Relaxed structures: Cu2HgGeSe2Te2

In Cu2HgGeSe2Te2, every Ge atom was replaced by Ti or Pb. Each began in the structure of Cu2HgGeSe2Te2, and the atoms and the lattice relaxed within its symmetry.

Cu2HgGeSe2Te2 (C2), relaxed in PBEsol (VASP):
{"group": "C2", "cell": {"a": 12.821, "b": 5.951, "c": 5.943, "beta": 116.69}, "sites": [["Cu", "4c", 0.2499, 0.9943, 0.2775], ["Ge", "2b", 0, 0.0266, 0.5], ["Hg", "2a", 0, 0.4982, 0], ["Se", "4c", 0.1354, 0.2389, 0.3966], ["Te", "4c", 0.1429, 0.771, 0.8719]]}

Cu2HgTiSe2Te2 (C2), relaxed in PBEsol (VASP):
{"group": "C2", "cell": {"a": 13.135, "b": 5.871, "c": 5.876, "beta": 116.57}, "sites": [["Cu", "4c", 0.25, 0.0015, 0.2273], ["Hg", "2a", 0, 0.5112, 0], ["Se", "4c", 0.1377, 0.7656, 0.8708], ["Te", "4c", 0.1366, 0.2294, 0.4061], ["Ti", "2b", 0, 0.9624, 0.5]]}

Cu2HgPbSe2Te2 (C2), relaxed in PBEsol (VASP):
{"group": "C2", "cell": {"a": 13.475, "b": 6.043, "c": 6.048, "beta": 116.46}, "sites": [["Cu", "4c", 0.2499, 0.4986, 0.7233], ["Hg", "2a", 0, 0.494, 0], ["Pb", "2b", 0, 0.0285, 0.5], ["Se", "4c", 0.1463, 0.2592, 0.3854], ["Te", "4c", 0.1493, 0.7474, 0.9008]]}

Cu2HgPbSe2Te2 (C2), held on the lattice of Cu2HgGeSe2Te2, relaxed in r2SCAN (VASP):
{"group": "C2", "cell": {"a": 12.912, "b": 5.997, "c": 5.985, "beta": 116.69}, "sites": [["Cu", "4c", 0.2498, 0.495, 0.7247], ["Hg", "2a", 0, 0.4925, 0], ["Pb", "2b", 0, 0.0307, 0.5], ["Se", "4c", 0.1468, 0.259, 0.3851], ["Te", "4c", 0.1489, 0.751, 0.8971]]}

Cu2HgPbSe2Te2 (C2), held on the lattice of Cu2HgGeSe2Te2, relaxed in PBEsol (VASP):
{"group": "C2", "cell": {"a": 12.821, "b": 5.951, "c": 5.943, "beta": 116.69}, "sites": [["Cu", "4c", 0.2494, 0.4868, 0.7228], ["Hg", "2a", 0, 0.5019, 0], ["Pb", "2b", 0, 0.038, 0.5], ["Se", "4c", 0.1474, 0.2591, 0.3769], ["Te", "4c", 0.1504, 0.7506, 0.8928]]}
